Cubic Cu3NbO4 from first principles

This crystal was modelled from Cu3NbS4 (P-43m) by replacing S by O.

How was it computed?
Structure relaxed by PBEsol in the program VASP. Also run on that structure: the hybrid HSE06 (VASP). Relaxed separately: the machine-learned potential MACE-MPA-0+D3(BJ) and LDA (GPAW).

Computing times, on virtual CPUs of a shared Intel Xeon server
Method | k-points | One run
PBEsol (VASP) | 6×6×6 | not given
LDA (GPAW) | 6×6×6 | 2.2 min on 2 CPUs
MS2 (GPAW) | 6×6×6 | 5.2 min on 4 CPUs
HSE06 (VASP) | 3×3×3 | not given
MACE-MPA-0+D3(BJ) | n/a | under 1 s on 1 CPU
One run is the wall time to compute the 8-atom cell from scratch, at fixed geometry with those k-points, plus any analysis of its bands, orbitals and charges, which differs between methods.

A machine-learned potential finds that this structure, once disturbed, distorts and gains at least 284 meV per atom.

Where are the atoms?
The crystal is cubic (P-43m). Its primitive cell in POSCAR format:
Cu3NbO4
1.0
-5.1017 0 0
0 -5.1017 0
0 0 5.1017
O Cu Nb
4 3 1
Direct
0.2154 0.7846 0.7846
0.7846 0.7846 0.2154
0.7846 0.2154 0.7846
0.2154 0.2154 0.2154
0.5 0 0
0 0 0.5
0 0.5 0
0 0 0

What does the calculation predict?
Method | Band gap (eV) | Formation energy (eV/atom) | Volume per atom (Å³) | Highest TO phonon at Γ (cm⁻¹)
PBEsol | 0.02 | −0.941 | 16.60 | 692
HSE06 | 1.87 | n/a | n/a | n/a
MACE-MPA-0+D3(BJ) | n/a | −0.786 | 17.20 | 690
LDA | 0.03 | −1.080 | 15.80 | n/a

What is known of its stability?
At 0 K, PBEsol finds it unstable, with imaginary vibration at the zone centre (down to 71i cm⁻¹).